Relaxed structures: PbI2

In PbI2, every I atom was replaced by Cl or Br. Each began in the structure of PbI2, and the atoms and the lattice relaxed within its symmetry.

PbI2 (R-3m), relaxed in rev-vdW-DF2 (VASP):
{"group": "R-3m", "cell": {"a": 4.566, "c": 21.289}, "sites": [["I", "6c", 0, 0, 0.2441], ["Pb", "3a", 0, 0, 0]]}

PbBr2 (R-3m), relaxed in rev-vdW-DF2 (VASP):
{"group": "R-3m", "cell": {"a": 4.427, "c": 18.849}, "sites": [["Br", "6c", 0, 0, 0.2443], ["Pb", "3a", 0, 0, 0]]}
